Relaxed structures from a DFT study of Al on Pb's site in PbZrO3 (Pbam)

They can include metastable forms and reference structures, such as a clean host or a free molecule. Learned potentials proposed many of the starting structures, and made any amorphous part.

A periodic cell (AlO48Pb15Zr16, charge -1), relaxed in r2SCAN:
80
Lattice="-5.9157 0 8.2202 5.9157 0 8.2202 0 11.8259 0" pbc="T T T"
O 0.218 2.805 1.528
O -0.172 8.947 1.861
Zr 1.418 4.449 2.018
Zr -1.436 7.357 2.071
O -0.037 5.865 2.174
O -0.023 11.775 2.429
Pb 1.786 7.447 3.982
O -1.26 1.848 4.093
O 1.528 4.064 4.082
O -1.669 7.704 4.109
O 1.385 10.003 4.114
Pb -1.791 4.426 4.227
Pb -1.17 10.37 4.161
Pb 1.156 1.513 4.275
O -3.003 5.931 5.795
O 2.867 5.948 5.838
O -2.792 11.704 5.844
O 0.005 11.819 5.799
O 2.949 0.049 6.041
O -0.136 5.796 6.035
Zr 1.429 4.467 6.138
Zr -1.584 1.479 6.2
Zr 4.423 1.461 6.153
O -2.661 3.206 6.216
Zr -1.443 7.387 6.17
Zr 1.557 10.366 6.155
Zr -4.366 10.479 6.157
O 0.242 2.739 6.33
O -3.166 8.714 6.292
O 3.147 3.064 6.388
O -0.167 8.99 6.383
O 2.816 8.784 6.474
O 4.839 1.117 8.218
O -1.125 1.157 8.216
Pb 1.25 1.562 8.216
Al -5.148 1.786 8.223
Pb 4.152 4.38 8.221
Pb -1.743 4.474 8.213
O -4.063 4.735 8.219
O 1.694 4.678 8.217
O -1.771 7.096 8.218
O 4.145 7.061 8.218
Pb 1.791 7.454 8.22
Pb -4.267 7.692 8.211
O -4.602 10.219 8.215
Pb 4.75 10.226 8.218
Pb -1.166 10.307 8.217
O 1.17 10.689 8.217
O 2.816 8.785 9.964
O -0.164 8.988 10.046
O 0.243 2.737 10.11
O 3.144 3.066 10.051
O -3.163 8.719 10.137
Zr -1.588 1.478 10.229
O -2.658 3.213 10.218
Zr 4.423 1.461 10.282
Zr 1.427 4.473 10.295
Zr -1.45 7.392 10.266
Zr 1.556 10.367 10.28
Zr -4.37 10.475 10.274
O 2.945 0.052 10.394
O -0.146 5.792 10.393
O -3.008 5.936 10.649
O 2.865 5.953 10.585
O -2.792 11.698 10.585
O 0.003 11.819 10.638
Pb 1.159 1.517 12.15
Pb -1.782 4.433 12.197
O -1.263 1.846 12.341
O -1.665 7.711 12.326
O 1.378 9.999 12.32
Pb -1.18 10.377 12.277
O 1.525 4.072 12.352
Pb 1.787 7.452 12.46
O -0.021 11.773 14.009
O -0.038 5.864 14.268
Zr 1.418 4.448 14.419
Zr -1.44 7.356 14.364
O -0.168 8.944 14.576
O 0.219 2.8 14.912

A periodic cell (AlO48Pb15Zr16, charge +1), relaxed in r2SCAN:
80
Lattice="-5.9157 0 8.2202 5.9157 0 8.2202 0 11.8259 0" pbc="T T T"
O 0.47 2.479 1.453
O -0.063 8.937 1.62
O -0.092 5.744 2.109
Zr -1.384 7.353 2.057
O -0.13 11.741 2.505
O -1.247 1.92 4.091
O 1.544 4.094 4.058
Pb 1.787 7.307 4.093
O -1.644 7.715 4.095
O 1.4 10.018 4.065
Pb 1.197 1.42 4.172
Pb -1.767 4.398 4.201
Pb -1.27 10.386 4.211
O -3.071 5.985 5.83
O 2.848 6.028 5.835
O -0.039 11.794 5.773
O -2.934 0.031 5.863
O 2.87 0.086 5.953
O -0.096 5.825 6.027
Zr 4.343 1.439 6.101
Zr 1.439 4.434 6.135
Zr 1.525 10.322 6.146
Zr -1.533 1.481 6.175
Zr -4.479 4.339 6.236
Zr -1.446 7.375 6.17
Zr -4.415 10.458 6.167
O -2.632 3.213 6.27
O 3.238 3.16 6.304
O 0.27 2.752 6.366
O -0.139 8.965 6.386
O 2.903 8.841 6.491
O -3.085 8.888 6.547
O 4.659 1.106 8.217
O -1.208 1.199 8.218
Al -5.392 1.395 8.217
Pb 1.241 1.503 8.215
Pb -1.646 4.449 8.215
Pb 4.182 4.426 8.216
O 1.786 4.699 8.217
O -4.027 4.758 8.217
O -1.716 7.017 8.218
O 4.134 6.986 8.218
Pb 1.791 7.404 8.219
Pb -4.2 7.464 8.22
Pb -1.241 10.247 8.219
Pb 4.529 10.169 8.219
O 1.22 10.709 8.216
O -4.726 11.517 8.217
O 2.907 8.844 9.939
O -3.081 8.892 9.887
O -0.135 8.961 10.046
O 0.275 2.748 10.07
O 3.242 3.165 10.132
O -2.628 3.217 10.165
Zr -4.479 4.34 10.199
Zr 4.342 1.438 10.332
Zr -1.533 1.483 10.26
Zr 1.441 4.435 10.299
Zr -1.446 7.375 10.265
Zr 1.524 10.32 10.289
Zr -4.415 10.459 10.266
O -0.101 5.82 10.408
O 2.866 0.089 10.476
O -2.936 0.035 10.576
O -3.075 5.989 10.604
O 2.842 6.034 10.599
O -0.042 11.792 10.662
Pb -1.766 4.402 12.232
Pb -1.273 10.389 12.227
Pb 1.197 1.423 12.259
O -1.244 1.922 12.343
Pb 1.787 7.306 12.35
O -1.644 7.713 12.34
O 1.546 4.095 12.377
O 1.406 10.018 12.368
O -0.13 11.737 13.926
O -0.09 5.746 14.324
Zr -1.383 7.354 14.38
O -0.063 8.937 14.816
O 0.469 2.478 14.98

A periodic cell (AlO48Pb15Zr16, atomic moments summing to 0.6 μB), relaxed in r2SCAN:
80
Lattice="-5.9157 0 8.2202 5.9157 0 8.2202 0 11.8259 0" pbc="T T T"
O 0.432 2.52 1.47
O -0.115 8.94 1.658
O -0.08 5.749 2.127
Zr -1.407 7.32 2.058
O -0.111 11.742 2.471
Pb 1.816 7.461 3.955
O -1.241 1.887 4.096
O 1.546 4.043 4.059
O -1.58 7.668 4.08
O 1.338 10.035 4.061
Pb 1.197 1.425 4.165
Pb -1.782 4.426 4.213
Pb -1.202 10.344 4.18
O -3.023 5.923 5.815
O 2.86 5.995 5.842
O -0.035 11.78 5.79
O -2.909 11.822 5.9
O 2.881 0.07 5.963
Zr 4.345 1.435 6.098
Zr 1.441 4.447 6.117
O -0.115 5.791 6.064
Zr 1.529 10.325 6.113
Zr -1.524 1.47 6.179
Zr -4.473 4.368 6.236
Zr -1.435 7.372 6.167
O -3.119 8.775 6.204
O 3.225 3.133 6.314
O -2.638 3.177 6.286
Zr -4.41 10.499 6.277
O 0.276 2.737 6.368
O -0.134 8.964 6.372
O 2.895 8.836 6.497
O 4.644 1.136 8.217
O -1.181 1.152 8.219
Al -5.413 1.477 8.218
Pb 1.257 1.528 8.216
Pb 4.16 4.396 8.218
Pb -1.687 4.468 8.218
O -4.037 4.7 8.217
O 1.776 4.68 8.217
O 4.115 6.975 8.216
O -1.729 7.176 8.217
Pb 1.783 7.384 8.226
Pb -4.265 7.756 8.218
Pb 4.451 10.141 8.219
Pb -1.133 10.274 8.217
O 1.2 10.692 8.216
O -4.702 11.651 8.216
O 2.9 8.843 9.931
O 0.281 2.733 10.069
O 3.228 3.138 10.123
O -2.635 3.18 10.146
O -0.127 8.959 10.058
Zr -4.473 4.368 10.201
O -3.113 8.78 10.229
Zr -4.409 10.5 10.16
Zr 4.344 1.436 10.335
Zr -1.525 1.472 10.258
Zr 1.441 4.449 10.317
Zr -1.436 7.373 10.268
Zr 1.528 10.325 10.322
O -0.121 5.785 10.366
O -2.913 0.003 10.539
O 2.876 0.075 10.466
O -3.027 5.926 10.62
O 2.853 6.003 10.584
O -0.039 11.776 10.646
Pb -1.78 4.433 12.222
Pb 1.194 1.428 12.266
O -1.238 1.891 12.339
Pb -1.203 10.345 12.262
O 1.549 4.045 12.375
O -1.579 7.664 12.354
O 1.342 10.033 12.371
Pb 1.813 7.462 12.486
O -0.109 11.74 13.96
O -0.078 5.75 14.306
Zr -1.406 7.321 14.378
O -0.115 8.94 14.775
O 0.43 2.519 14.965

A periodic cell (AlO48Pb15Zr16, charge -1), relaxed in r2SCAN:
80
Lattice="-5.9157 0 8.2202 5.9157 0 8.2202 0 11.8259 0" pbc="T T T"
O 0.037 2.956 1.613
Zr -1.405 7.386 2.033
O -0.23 9.068 1.951
Zr 1.408 4.38 2.054
O 0.061 5.973 2.146
O 0.174 0.152 2.58
Al 0.768 1.133 4.107
O -1.139 1.833 4.108
O 1.591 4.384 4.107
Pb -1.829 4.487 4.098
Pb 1.743 7.243 4.124
O -1.636 7.722 4.107
O 1.412 9.973 4.107
Pb -1.18 10.192 4.119
O 0.174 0.149 5.629
O -2.903 5.87 5.785
O 3.026 5.882 5.831
Zr 4.301 1.441 6.107
O 0.077 5.986 6.068
Zr 1.54 10.34 6.145
O -2.839 11.744 6.051
Zr -1.51 1.481 6.164
Zr 1.409 4.373 6.159
Zr -1.405 7.384 6.181
Zr -4.372 10.374 6.18
O 3.176 11.583 6.22
O -3.2 8.685 6.346
O -0.242 9.077 6.254
O -2.845 3.011 6.388
O 2.718 8.674 6.404
O 3.109 3.073 6.464
O 0.034 2.956 6.599
Pb -4.758 1.544 8.13
Pb 4.611 10.374 8.137
O -1.182 1.074 8.218
O 4.731 1.076 8.216
Pb -1.723 4.36 8.213
Pb 4.201 4.357 8.214
O -4.144 4.822 8.205
O 1.772 4.82 8.226
O -1.762 7.117 8.213
O 4.149 7.115 8.22
Pb -4.179 7.404 8.23
Pb 1.735 7.396 8.206
O -4.774 10.635 8.228
O 1.144 10.631 8.205
Pb 1.154 1.536 8.307
Pb -1.312 10.372 8.311
O 0.083 2.905 9.973
O -2.806 3.075 9.964
O -3.185 8.686 10.018
O 3.08 3.021 10.051
O 2.722 8.689 10.087
O -0.254 9.096 10.149
O -2.742 11.585 10.211
Zr -1.619 1.442 10.328
Zr 4.407 1.479 10.271
Zr 1.403 4.45 10.267
Zr -1.439 7.389 10.275
Zr -4.378 10.341 10.293
Zr 1.545 10.372 10.254
O 0.046 5.978 10.416
O 3.067 11.753 10.382
O 0.115 0.122 10.579
O -2.893 5.884 10.599
O 3.004 5.876 10.651
Pb 1.159 1.426 12.321
O -1.197 1.821 12.328
O 1.606 4.098 12.327
Pb -1.837 4.483 12.327
Pb 1.818 7.42 12.329
O -1.65 7.759 12.328
O 1.353 10.066 12.328
Pb -1.144 10.237 12.324
O 0.119 0.126 14.077
O 0.048 5.983 14.236
Zr 1.403 4.451 14.385
Zr -1.435 7.392 14.382
O -0.257 9.098 14.51
O 0.078 2.912 14.688

A periodic cell (AlO48Pb15Zr16, charge +1), relaxed in r2SCAN:
80
Lattice="-5.9157 0 8.2202 5.9157 0 8.2202 0 11.8259 0" pbc="T T T"
O -0.05 3.027 1.534
Zr -1.394 7.376 2.034
O -0.271 9.139 1.963
Zr 1.42 4.341 2.074
O 0.056 5.935 2.342
O 0.408 0.517 2.644
Al 0.514 1.589 4.108
O -1.276 1.924 4.108
O 1.267 3.26 4.108
Pb -1.776 4.538 4.106
Pb 1.728 7.361 4.106
O -1.68 7.77 4.107
O 1.329 10.022 4.106
Pb -1.192 10.162 4.106
O 0.407 0.514 5.569
O 2.948 5.779 5.66
O -2.908 5.871 5.848
O 0.058 5.936 5.871
Zr 4.392 1.46 6.144
Zr 1.419 4.34 6.138
Zr 1.568 10.43 6.109
O 3.208 11.621 6.062
O -2.766 11.694 6.06
Zr -1.543 1.493 6.225
Zr -1.392 7.375 6.18
Zr -4.347 10.375 6.189
O -0.272 9.138 6.252
O -3.183 8.668 6.378
O 2.704 8.705 6.369
O -2.886 2.986 6.458
O 3.029 2.951 6.507
O -0.052 3.027 6.678
O -1.164 1.007 8.209
O 4.752 1.006 8.226
Pb -4.704 1.586 8.232
Pb 1.211 1.589 8.202
Pb -1.688 4.337 8.226
Pb 4.227 4.338 8.203
O 1.686 4.798 8.171
O -1.754 7.106 8.229
O 4.163 7.108 8.205
Pb -4.172 7.458 8.212
Pb 1.744 7.458 8.224
Pb 4.643 10.315 8.155
O 1.16 10.647 8.173
O -4.227 4.801 8.262
Pb -1.272 10.318 8.283
O -4.755 10.646 8.26
O -2.886 2.953 9.929
O 0.08 2.907 9.965
O 3.033 2.991 9.978
O -3.21 8.705 10.067
O 2.736 8.674 10.051
O -0.199 9.013 10.123
Zr 4.373 1.493 10.21
Zr 1.425 4.462 10.247
Zr 1.569 10.376 10.247
Zr -1.524 1.461 10.291
Zr -1.455 7.407 10.295
Zr -4.347 10.431 10.325
O -2.707 11.622 10.371
O 3.146 11.698 10.376
O -0.049 5.904 10.499
O 0.155 0.082 10.624
O 3.003 5.876 10.588
O -2.971 5.781 10.774
Pb 1.195 1.462 12.325
O -1.266 1.788 12.328
O 1.572 4.098 12.327
Pb -1.492 4.596 12.322
Pb 1.787 7.49 12.331
O -1.663 7.753 12.327
O 1.445 10.019 12.327
Pb -1.124 10.344 12.331
O 0.157 0.082 14.03
O -0.044 5.908 14.157
Zr 1.426 4.46 14.404
Zr -1.455 7.406 14.36
O -0.202 9.015 14.528
O 0.077 2.91 14.695

A periodic cell (AlO48Pb15Zr16, atomic moments summing to 0.6 μB), relaxed in r2SCAN:
80
Lattice="-5.9157 0 8.2202 5.9157 0 8.2202 0 11.8259 0" pbc="T T T"
O -0.048 3.028 1.574
O -0.279 9.154 1.947
Zr -1.394 7.384 2.032
Zr 1.418 4.306 2.199
O 0.089 5.982 2.256
O 0.354 0.461 2.627
Al 0.473 1.482 4.106
O -1.311 1.879 4.106
O 1.266 3.096 4.107
Pb -1.858 4.509 4.105
Pb 1.666 7.122 4.106
O -1.668 7.762 4.107
O 1.297 10.044 4.107
Pb -1.174 10.18 4.108
O 0.352 0.458 5.584
O 3.059 5.78 5.826
O -2.873 5.852 5.862
Zr 1.418 4.308 6.015
O 0.09 5.983 5.958
O 3.183 11.647 6.044
Zr 4.391 1.462 6.133
Zr 1.572 10.4 6.105
O -2.78 11.7 6.075
Zr -1.56 1.502 6.235
Zr -1.394 7.384 6.183
Zr -4.353 10.377 6.205
O -0.281 9.155 6.266
O -2.899 2.985 6.447
O -3.203 8.665 6.352
O 2.725 8.717 6.385
O 3.034 2.966 6.457
O -0.048 3.027 6.637
O -1.169 1.032 8.221
O 4.747 1.029 8.213
Pb 1.204 1.632 8.175
Pb 4.169 4.399 8.152
O 1.715 4.782 8.155
O -1.744 7.139 8.216
O 4.172 7.141 8.219
Pb -4.172 7.393 8.238
Pb 1.745 7.397 8.198
Pb 4.647 10.32 8.167
O 1.154 10.67 8.171
Pb -4.712 1.63 8.262
Pb -1.745 4.395 8.278
O -4.199 4.783 8.278
Pb -1.269 10.323 8.272
O -4.761 10.669 8.262
O 0.08 2.92 9.969
O -2.881 2.967 9.978
O 3.018 2.987 9.986
O -3.19 8.716 10.051
O 2.718 8.671 10.077
O -0.209 9.06 10.119
Zr 4.355 1.503 10.198
Zr 1.422 4.475 10.22
Zr 1.563 10.377 10.23
Zr -1.525 1.461 10.303
Zr -1.446 7.42 10.287
Zr -4.343 10.398 10.328
O 0.017 5.96 10.426
O -2.732 11.646 10.39
O 3.132 11.704 10.359
O 0.143 0.088 10.647
O -2.862 5.784 10.61
O 3.04 5.856 10.571
Pb 1.195 1.474 12.325
O -1.246 1.838 12.328
O 1.595 4.128 12.327
Pb -1.507 4.62 12.327
Pb 1.789 7.523 12.334
O -1.596 7.665 12.327
O 1.424 10.016 12.327
Pb -1.107 10.337 12.328
O 0.145 0.087 14.006
O 0.023 5.965 14.23
Zr 1.423 4.474 14.433
Zr -1.447 7.42 14.367
O -0.21 9.06 14.535
O 0.078 2.923 14.689

A periodic cell (AlO48Pb15Zr16, atomic moments summing to 0.4 μB), relaxed in r2SCAN:
80
Lattice="-5.9157 0 8.2202 5.9157 0 8.2202 0 11.8259 0" pbc="T T T"
O 0.056 2.919 1.659
O -0.261 9.067 1.948
Zr 1.409 4.376 2.082
Zr -1.415 7.354 2.052
O 0.068 5.958 2.202
O 0.183 0.153 2.598
Al 0.553 1.065 4.126
O -1.157 1.824 4.127
O 1.609 4.163 4.127
Pb -1.817 4.492 4.132
Pb 1.773 7.283 4.115
O -1.634 7.713 4.128
O 1.359 9.943 4.128
Pb -1.196 10.129 4.123
O 0.177 0.148 5.65
O -2.907 5.854 5.807
O 3.009 5.856 5.828
O 0.057 5.948 6.052
O -2.857 11.736 6.068
Zr 4.346 1.418 6.158
Zr -1.537 1.463 6.219
Zr 1.406 4.376 6.173
Zr -1.413 7.356 6.204
Zr -4.372 10.347 6.201
Zr 1.549 10.324 6.166
O 3.121 11.632 6.155
O -0.256 9.066 6.306
O -2.831 3.002 6.421
O -3.192 8.665 6.37
O 2.729 8.67 6.417
O 3.1 3.026 6.461
O 0.058 2.916 6.595
O -1.171 1.039 8.229
O 4.746 1.043 8.248
Pb -4.725 1.538 8.208
Pb 4.182 4.349 8.214
O -4.134 4.791 8.23
O 1.785 4.79 8.242
O -1.771 7.089 8.238
O 4.146 7.087 8.238
Pb -4.181 7.374 8.235
Pb 1.73 7.373 8.237
Pb 4.641 10.298 8.174
O 1.141 10.619 8.218
Pb 1.188 1.532 8.272
Pb -1.731 4.35 8.26
Pb -1.271 10.304 8.298
O -4.771 10.613 8.256
O 0.107 2.868 9.989
O -2.823 3.017 10.002
O 3.075 2.995 10.042
O -3.195 8.662 10.068
O 2.722 8.667 10.098
O -0.246 9.054 10.145
Zr -1.568 1.42 10.318
Zr 4.377 1.465 10.258
Zr 1.408 4.434 10.293
Zr -1.432 7.356 10.302
Zr -4.367 10.324 10.309
Zr 1.542 10.349 10.272
O -2.786 11.624 10.322
O 0.049 5.953 10.419
O 3.062 11.733 10.403
O 0.108 0.077 10.625
O -2.905 5.852 10.648
O 3.013 5.852 10.665
O -1.282 1.782 12.347
O 1.617 4.072 12.345
Pb 1.809 7.408 12.348
O -1.645 7.743 12.347
O 1.364 10.019 12.345
Pb -1.139 10.262 12.346
Pb 1.154 1.41 12.352
Pb -1.857 4.414 12.355
O 0.103 0.07 14.067
O 0.044 5.949 14.27
Zr 1.408 4.431 14.401
Zr -1.434 7.359 14.391
O -0.241 9.05 14.549
O 0.111 2.863 14.702

A periodic cell (AlO48Pb15Zr16, charge -1), relaxed in r2SCAN:
80
Lattice="-5.9157 0 8.2202 5.9157 0 8.2202 0 11.8259 0" pbc="T T T"
O -0.065 3.02 1.751
Zr -1.483 1.458 2.129
Zr 1.384 4.357 2.065
Zr -1.42 7.37 2.075
O 0.095 6.02 2.226
O -0.227 9.078 2.169
O 0.206 0.213 2.635
Al 1.289 0.588 4.128
O -1.689 1.845 4.127
O 1.601 4.347 4.128
Pb -1.826 4.397 4.126
Pb 1.693 7.107 4.143
O -1.731 7.73 4.128
Pb -1.359 10.216 4.131
O 1.705 10.524 4.125
O 0.203 0.209 5.616
O -2.895 5.847 5.824
O 3.026 5.897 5.822
O 0.107 6.032 6.027
Zr 4.243 1.424 6.087
Zr -1.485 1.46 6.128
O -0.233 9.083 6.084
Zr 1.386 4.352 6.192
Zr -1.425 7.369 6.179
Zr -4.41 10.341 6.194
Zr 1.498 10.265 6.223
O -2.819 11.677 6.158
O 3.184 11.531 6.348
O -3.218 8.678 6.372
O 2.708 8.67 6.397
O -2.923 2.967 6.503
O -0.069 3.022 6.496
O 3.069 3.067 6.454
Pb -4.792 1.439 8.006
Pb 4.49 10.451 8.122
O -1.226 1.116 8.242
O 4.687 1.113 8.233
Pb -1.713 4.248 8.223
Pb 4.213 4.242 8.248
O -4.196 4.838 8.25
O 1.716 4.842 8.224
O -1.742 7.145 8.223
Pb -4.172 7.333 8.226
Pb 1.741 7.33 8.248
O 1.12 10.605 8.216
O 4.169 7.156 8.251
O -4.804 10.608 8.257
Pb -1.427 10.445 8.36
Pb 1.123 1.434 8.472
O -0.002 2.974 9.977
O 3.001 2.975 9.973
O -2.842 3.071 10.028
O -3.197 8.679 10.061
O 2.696 8.676 10.115
O -2.74 11.538 10.121
O -0.298 9.131 10.21
Zr -4.418 10.265 10.25
Zr 1.401 4.411 10.274
Zr -1.431 7.369 10.288
Zr 1.506 10.34 10.282
O 3.092 11.683 10.316
Zr -1.672 1.424 10.388
O 0.094 6.019 10.442
O 0.17 0.21 10.468
O -2.891 5.898 10.65
O 3.014 5.854 10.656
Pb 1.213 1.391 12.346
O -1.107 1.811 12.349
O 1.617 4.078 12.347
Pb -1.847 4.438 12.34
Pb 1.786 7.325 12.335
O -1.614 7.786 12.347
Pb -1.27 10.137 12.349
O 1.357 10.171 12.349
O 0.175 0.215 14.226
O 0.095 6.022 14.26
Zr 1.4 4.413 14.418
Zr -1.429 7.37 14.408
O -0.304 9.136 14.485
O -0.009 2.981 14.725

A periodic cell (AlO96Pb31Zr32, charge -1), relaxed in r2SCAN:
160
Lattice="0 11.8259 -8.2202 0 -11.8259 -8.2202 -11.8314 0 -8.2202" pbc="T T T"
O -11.539 0.264 -22.047
O -10.123 -1.342 -20.55
Al -10.461 0.573 -20.551
O -10.247 4.263 -20.55
O -11.54 0.263 -19.055
O -11.748 -5.818 -18.676
O -5.791 0.166 -18.743
Zr -7.57 1.435 -18.618
O -11.752 6.004 -18.566
Zr -10.397 -7.382 -18.49
Zr -10.414 4.416 -18.521
O -6.198 -2.717 -18.359
Zr -10.295 -1.538 -18.43
O -9.118 -3.163 -18.287
O -8.651 -0.268 -18.296
O -11.71 -8.916 -18.171
O -5.83 2.951 -18.198
O -8.73 3.079 -18.199
O -11.777 2.978 -18.058
Pb -4.783 1.536 -16.588
O -10.019 -6.981 -16.456
Pb -7.214 -1.381 -16.523
O -7.134 1.186 -16.461
Pb -7.618 4.314 -16.492
Pb -10.078 7.338 -16.508
Pb -10.618 -10.301 -16.432
Pb -7.618 -7.512 -16.39
O -7.657 -4.726 -16.445
Pb -10.078 -4.488 -16.37
O -10.732 -1.167 -16.436
O -4.713 -1.22 -16.446
O -1.128 1.033 -16.43
Pb -10.618 1.527 -16.447
O -10.019 4.844 -16.424
O -7.657 7.098 -16.434
O -10.733 10.659 -16.444
O -11.776 -8.848 -14.822
O -8.727 -8.745 -14.682
O -11.706 2.907 -14.708
O -2.778 3.064 -14.685
O -9.075 -3.103 -14.622
O -3.174 -3.122 -14.593
O -5.772 2.893 -14.638
O -8.711 3.082 -14.625
O -9.115 8.665 -14.596
Zr -10.413 -7.41 -14.359
Zr -4.497 -7.359 -14.383
Zr -7.311 -4.395 -14.391
O -6.073 -2.786 -14.435
O -0.246 -2.69 -14.414
Zr -10.29 -1.471 -14.381
Zr -4.356 -1.424 -14.412
Zr -7.434 1.471 -14.394
Zr -10.397 4.445 -14.39
Zr -4.477 4.443 -14.408
Zr -7.323 7.373 -14.396
Zr -10.295 10.287 -14.449
Zr -7.571 -10.391 -14.262
O -11.752 -5.823 -14.315
O -2.754 -0.114 -14.277
O -8.819 -0.038 -14.28
Zr -1.449 1.499 -14.325
O -5.883 -5.863 -14.197
O -11.751 6.004 -14.205
O -5.849 5.979 -14.194
O -8.826 -5.911 -14.045
O -2.886 -5.933 -14.002
O -11.726 0.099 -14.019
O -5.823 0.078 -14.046
O -2.896 5.896 -14.01
O -8.83 5.913 -13.943
Pb -4.721 -10.357 -12.33
O -6.983 -9.914 -12.33
O -4.258 -7.753 -12.33
Pb -7.691 -7.272 -12.33
Pb -1.804 -7.337 -12.332
Pb -10.025 -4.508 -12.329
Pb -4.132 -4.345 -12.33
O -7.593 -4.081 -12.329
O -1.695 -4.018 -12.33
O -10.457 -1.779 -12.33
O -4.433 -1.734 -12.33
Pb -7.015 -1.536 -12.329
Pb -1.359 -1.537 -12.325
Pb -10.636 1.403 -12.331
Pb -4.733 1.486 -12.332
O -7.234 1.818 -12.33
O -1.594 1.884 -12.33
O -10.215 4.102 -12.33
O -4.234 4.085 -12.33
Pb -7.696 4.422 -12.332
Pb -1.808 4.441 -12.332
Pb -10.019 7.29 -12.326
Pb -4.112 7.36 -12.328
O -7.544 7.816 -12.33
O -4.58 10.083 -12.33
Pb -7.158 10.192 -12.327
O -2.884 -5.935 -10.657
O -8.827 5.911 -10.717
O -2.895 5.895 -10.651
O -8.825 -5.912 -10.615
O -11.725 0.1 -10.64
O -5.821 0.08 -10.614
O -5.882 -5.863 -10.462
O -5.845 5.982 -10.465
O -2.75 -0.118 -10.384
O -8.818 -0.04 -10.38
Zr -1.512 -10.358 -10.279
Zr -4.496 -7.359 -10.277
Zr -7.311 -4.396 -10.268
Zr -1.415 -4.427 -10.28
Zr -10.29 -1.471 -10.279
Zr -7.434 1.471 -10.266
Zr -1.45 1.499 -10.334
Zr -4.476 4.441 -10.252
Zr -7.323 7.372 -10.263
Zr -1.413 7.389 -10.271
Zr -4.397 10.379 -10.289
O -6.074 -2.785 -10.223
O -0.248 -2.689 -10.249
Zr -4.356 -1.424 -10.248
O -3.175 -3.123 -10.068
O -3.201 8.703 -10.067
O -0.25 9.097 -10.15
O -2.826 -8.8 -9.98
O -9.077 -3.106 -10.038
O -5.777 2.897 -10.02
O -8.716 3.079 -10.032
O -2.781 3.061 -9.972
Pb -1.329 10.389 -8.286
Pb -1.715 -7.49 -8.21
O -4.153 -6.986 -8.224
O -1.745 -4.664 -8.235
Pb -4.159 -4.355 -8.228
Pb -1.329 -1.436 -8.153
O -4.713 -1.219 -8.213
O -1.127 1.034 -8.229
O -7.134 1.186 -8.198
Pb -1.715 4.336 -8.23
O -4.153 4.84 -8.215
O -1.746 7.16 -8.205
Pb -4.159 7.47 -8.211
Pb -7.215 -1.38 -8.135
Pb -4.785 1.535 -8.072
O -5.828 2.95 -6.462
O -2.822 3.03 -6.455
O -3.197 -3.12 -6.374
O -8.653 -0.266 -6.365
O -6.196 -2.718 -6.302
O -0.249 -2.729 -6.29
Zr -1.413 -4.436 -6.168
Zr -4.397 -1.447 -6.15
Zr -1.512 1.467 -6.161
Zr -1.414 7.401 -6.159
O -2.832 -0.099 -6.104
O -5.792 0.166 -5.917
O -1.622 -4.062 -4.11
Pb -1.148 -1.565 -4.109
O -1.322 1.829 -4.109
O -2.831 -0.101 -2.115
